Crystal record: ScZr4N4 (I4/m)

The starting structure is a calculated one from the Alexandria database (agm006034970).

The geometry is from r2SCAN (our DFT code, 500 eV cutoff) under symmetry constraints. Values from PBEsol (our DFT code) and the machine-learned potential PET-MAD-S 1.6 follow a separate relaxation.

Computing times, on virtual CPUs of a shared AMD EPYC server
Method | k-points | One run
r2SCAN (our DFT code) | 8×8×8 | 58 s on 1 CPU
r2SCAN (VASP) | 8×8×8 | not given
PBEsol (our DFT code) | 8×8×8 | 47 s on 1 CPU
r2SCAN+SOC (our DFT code) | 8×8×8 | 2.1 min on 2 CPUs
r2SCAN-L (VASP) | 8×8×8 | not given
TASK (VASP) | 8×8×8 | not given
HSE06 (our DFT code) | 8×8×8 | 2.2 min on 8 CPUs
PET-MAD-S 1.6 | n/a | under 1 s on 1 CPU
One run is the wall time to compute the 9-atom cell from scratch, at fixed geometry with those k-points, plus any analysis of its bands, orbitals and charges, which differs between methods.

The density of states is a broadened average over interpolated bands, and can be 20% or more from the value at the Fermi level itself.

The crystal is tetragonal (I4/m). Its primitive cell in extended XYZ format, in Å:
9
Lattice="3.6331 3.6331 -2.2846 -3.6331 -3.6331 -2.2846 -3.6331 3.6331 2.2846" pbc="T T T"
N -2.17 0.721 0
N -1.463 2.912 -2.285
N -2.912 -1.463 -2.285
N -0.721 5.096 0
Sc 0 0 0
Zr -4.437 1.365 0
Zr 0.804 2.268 -2.285
Zr -2.268 0.804 -2.285
Zr -1.365 2.829 0

Property | r2SCAN | PBEsol | PET-MAD-S 1.6
Formation energy (eV/atom) | −1.796 | −1.787 | −1.870
Volume per atom (Å³) | 13.40 | 13.10 | 13.41
Bulk modulus (GPa) | n/a | 209 | 191
Density of states at E_F (states/eV per atom) | 0.36 | 0.37 | n/a
Shear modulus (GPa) | n/a | 132 | 134
Debye temperature from elasticity (K) | n/a | 627 | 633
Highest phonon at Γ (cm⁻¹) | n/a | 545 | 555

It has no band gap in r2SCAN, and the states at the Fermi level are mainly Zr d and Sc d. It has none in HSE06 either.

At 0 K, PBEsol finds no imaginary vibration at the zone centre.